Orthorhombic YZn2Al from first principles

The starting structure is a calculated one from the Alexandria database (agm005679106).

How was it computed?
Structure relaxed by r2SCAN in the program VASP. Relaxed separately: PBEsol (VASP) and the machine-learned potential PET-OMAD-S.

Computing times, on virtual CPUs of a shared Intel Xeon server
Method | k-points | One run
r2SCAN (VASP) | 9×9×5 | not given
r2SCAN (GPAW) | 9×9×5 | 3.3 min on 8 CPUs
PBEsol (VASP) | 9×9×5 | not given
TM (VASP) | 9×9×5 | not given
PET-OMAD-S | n/a | under 1 s on 1 CPU
One run is the wall time to compute the 8-atom cell from scratch, at fixed geometry with those k-points, plus any analysis of its bands, orbitals and charges, which differs between methods.

The density of states is a broadened average over interpolated bands, and can be 20% or more from the value at the Fermi level itself.

Where are the atoms?
The crystal is orthorhombic (Cmcm). Its primitive cell in JSON:
{"lattice_angstrom": [[2.2043, -5.1644, 0.0], [2.2043, 5.1644, 0.0], [0.0, 0.0, 6.4956]], "species": ["Al", "Al", "Zn", "Zn", "Zn", "Zn", "Y", "Y"], "fractional": [[0.1987, 0.8013, 0.25], [0.8013, 0.1987, 0.75], [0.6183, 0.3817, 0.0565], [0.3817, 0.6183, 0.9435], [0.3817, 0.6183, 0.5565], [0.6183, 0.3817, 0.4435], [0.905, 0.095, 0.25], [0.095, 0.905, 0.75]]}

What does the calculation predict?
Formation energy (eV/atom): r2SCAN gives −0.464, PBEsol gives −0.427, PET-OMAD-S gives −0.430
Volume per atom (Å³): r2SCAN gives 18.49, PBEsol gives 18.09, PET-OMAD-S gives 18.06
Bulk modulus (GPa): PET-OMAD-S gives 77
Density of states at E_F (states/eV per atom): r2SCAN gives 0.29, PBEsol gives 0.32

It has no band gap in r2SCAN, and the states at the Fermi level are mainly Y d and Zn p.

What is known of its stability?
At 0 K, PET-OMAD-S finds no imaginary vibration in a supercell of 64 atoms.